Relaxed structures: Sc2AuAg3

In Sc2AuAg3, every Sc atom was replaced by Ti, Y or Hf. Each began in the structure of Sc2AuAg3, and the atoms and the lattice relaxed within its symmetry.

Ti2AuAg3 (P4mm), spin-polarized, relaxed in PBEsol:
{"group": "P4mm", "cell": {"a": 3.393, "c": 8.561}, "sites": [["Ag", "1a", 0, 0, 0.329], ["Ag", "1a", 0, 0, 0.6613], ["Ag", "1b", 0.5, 0.5, 0.8252], ["Au", "1b", 0.5, 0.5, 0.1577], ["Ti", "1a", 0, 0, 0.9983], ["Ti", "1b", 0.5, 0.5, 0.4924]]}

Ti2AuAg3 (P4mm), spin-polarized, relaxed in r2SCAN+rVV10:
{"group": "P4mm", "cell": {"a": 3.394, "c": 8.696}, "sites": [["Ag", "1a", 0, 0, 0.329], ["Ag", "1a", 0, 0, 0.6613], ["Ag", "1b", 0.5, 0.5, 0.8255], ["Au", "1b", 0.5, 0.5, 0.1575], ["Ti", "1a", 0, 0, 0.9989], ["Ti", "1b", 0.5, 0.5, 0.4917]]}

Y2AuAg3 (P4mm), relaxed in r2SCAN+rVV10:
{"group": "P4mm", "cell": {"a": 3.702, "c": 9.104}, "sites": [["Ag", "1a", 0, 0, 0.3269], ["Ag", "1a", 0, 0, 0.6665], ["Ag", "1b", 0.5, 0.5, 0.8205], ["Au", "1b", 0.5, 0.5, 0.1579], ["Y", "1a", 0, 0, 0.0007], ["Y", "1b", 0.5, 0.5, 0.4914]]}

Hf2AuAg3 (P4mm), relaxed in PBEsol:
{"group": "P4mm", "cell": {"a": 3.501, "c": 8.78}, "sites": [["Ag", "1a", 0, 0, 0.325], ["Ag", "1a", 0, 0, 0.666], ["Ag", "1b", 0.5, 0.5, 0.8215], ["Au", "1b", 0.5, 0.5, 0.1611], ["Hf", "1a", 0, 0, 0.9976], ["Hf", "1b", 0.5, 0.5, 0.4927]]}

Hf2AuAg3 (P4mm), relaxed in r2SCAN+rVV10:
{"group": "P4mm", "cell": {"a": 3.508, "c": 8.834}, "sites": [["Ag", "1a", 0, 0, 0.3247], ["Ag", "1a", 0, 0, 0.6665], ["Ag", "1b", 0.5, 0.5, 0.8214], ["Au", "1b", 0.5, 0.5, 0.1608], ["Hf", "1a", 0, 0, 0.9979], ["Hf", "1b", 0.5, 0.5, 0.4925]]}

Ti2AuAg3 (P4mm), held on the lattice of Sc2AuAg3, spin-polarized, relaxed in r2SCAN:
{"group": "P4mm", "cell": {"a": 3.537, "c": 8.862}, "sites": [["Ag", "1a", 0, 0, 0.3286], ["Ag", "1a", 0, 0, 0.6611], ["Ag", "1b", 0.5, 0.5, 0.8254], ["Au", "1b", 0.5, 0.5, 0.1571], ["Ti", "1a", 0, 0, 0.0021], ["Ti", "1b", 0.5, 0.5, 0.4895]]}

Ti2AuAg3 (P4mm), held on the lattice of Sc2AuAg3, spin-polarized, relaxed in PBEsol:
{"group": "P4mm", "cell": {"a": 3.505, "c": 8.769}, "sites": [["Ag", "1a", 0, 0, 0.3284], ["Ag", "1a", 0, 0, 0.6611], ["Ag", "1b", 0.5, 0.5, 0.8255], ["Au", "1b", 0.5, 0.5, 0.157], ["Ti", "1a", 0, 0, 0.0007], ["Ti", "1b", 0.5, 0.5, 0.4911]]}

Ti2AuAg3 (P4mm), held on the lattice of Sc2AuAg3, spin-polarized, relaxed in r2SCAN+rVV10:
{"group": "P4mm", "cell": {"a": 3.518, "c": 8.83}, "sites": [["Ag", "1a", 0, 0, 0.3284], ["Ag", "1a", 0, 0, 0.6613], ["Ag", "1b", 0.5, 0.5, 0.8254], ["Au", "1b", 0.5, 0.5, 0.1573], ["Ti", "1a", 0, 0, 0.0016], ["Ti", "1b", 0.5, 0.5, 0.4899]]}
